Relaxed structures: Si2N2O

The outermost plane of N on both faces of a (110) film of Si2N2O was replaced by P, As or Sb. The film has 20 atoms in its cell. They relaxed, at the in-plane lattice that an earlier step gave it.

A (110) film of Si2N2O, about 9 Å thick, relaxed in PBEsol (VASP):
20
Lattice="5.2472 0 0 0 4.867 0 0 0 20.9124" pbc="T T F"
N 1.143 3.766 6.538
Si 1.512 0.404 6.975
O 3.003 0.999 7.08
N 0.338 1.367 7.698
Si 0.573 3.069 7.949
Si 4.132 0.605 8.239
N 4.318 3.785 8.527
O 1.665 3.255 9.193
Si 3.218 3.032 9.648
N 3.618 1.346 9.711
N 3.419 3.78 11.201
Si 3.818 0.598 11.265
O 0.124 0.822 11.719
N 2.719 1.351 12.386
Si 2.905 3.039 12.674
Si 1.217 0.636 12.963
N 1.452 3.801 13.214
O 4.033 3.433 13.832
Si 0.277 2.838 13.937
N 0.646 1.332 14.374

A (110) film of Si2N2O, about 9 Å thick, with P for the outermost N, relaxed in PBEsol (VASP):
20
Lattice="5.2472 0 0 0 4.867 0 0 0 20.8189" pbc="T T F"
P 1.013 3.608 5.738
Si 1.575 0.513 6.72
O 3.089 0.974 7.064
N 0.438 1.331 7.711
Si 0.616 3.063 7.85
Si 4.204 0.603 8.218
N 4.422 3.791 8.517
O 1.793 3.347 8.974
Si 3.281 3.042 9.579
N 3.658 1.357 9.678
N 3.378 3.79 11.14
Si 3.755 0.609 11.239
O 5.243 0.913 11.845
N 2.614 1.358 12.302
Si 2.832 3.037 12.601
Si 1.173 0.629 12.969
N 1.351 3.764 13.108
O 3.948 3.408 13.755
Si 0.214 2.947 14.099
P 0.777 1.175 15.081

A (110) film of Si2N2O, about 9 Å thick, with As for the outermost N, relaxed in PBEsol (VASP):
20
Lattice="5.2472 0 0 0 4.867 0 0 0 20.8189" pbc="T T F"
As 0.87 3.529 5.633
Si 1.597 0.851 6.446
O 3.113 0.901 7.034
N 0.429 1.304 7.667
Si 0.596 3.033 7.891
Si 4.208 0.579 8.206
N 4.417 3.774 8.538
O 1.794 3.305 8.975
Si 3.277 3.017 9.59
N 3.674 1.336 9.671
N 3.362 3.77 11.148
Si 3.759 0.583 11.229
O 5.243 0.872 11.844
N 2.62 1.341 12.281
Si 2.828 3.013 12.613
Si 1.193 0.6 12.928
N 1.36 3.737 13.152
O 3.923 3.334 13.785
Si 0.192 3.285 14.373
As 0.919 1.095 15.186

A (110) film of Si2N2O, about 9 Å thick, with Sb for the outermost N, relaxed in PBEsol (VASP):
20
Lattice="5.2472 0 0 0 4.867 0 0 0 20.8189" pbc="T T F"
Sb 0.836 3.492 5.413
Si 1.648 0.961 6.397
O 3.153 0.9 7.026
N 0.466 1.282 7.676
Si 0.587 3.014 7.902
Si 4.237 0.574 8.207
N 4.418 3.766 8.546
O 1.801 3.304 8.962
Si 3.276 3.008 9.593
N 3.687 1.33 9.669
N 3.35 3.764 11.15
Si 3.76 0.575 11.226
O 5.236 0.87 11.857
N 2.618 1.332 12.273
Si 2.8 3.007 12.612
Si 1.202 0.581 12.917
N 1.324 3.715 13.143
O 3.884 3.333 13.793
Si 0.141 3.394 14.422
Sb 0.953 1.058 15.406
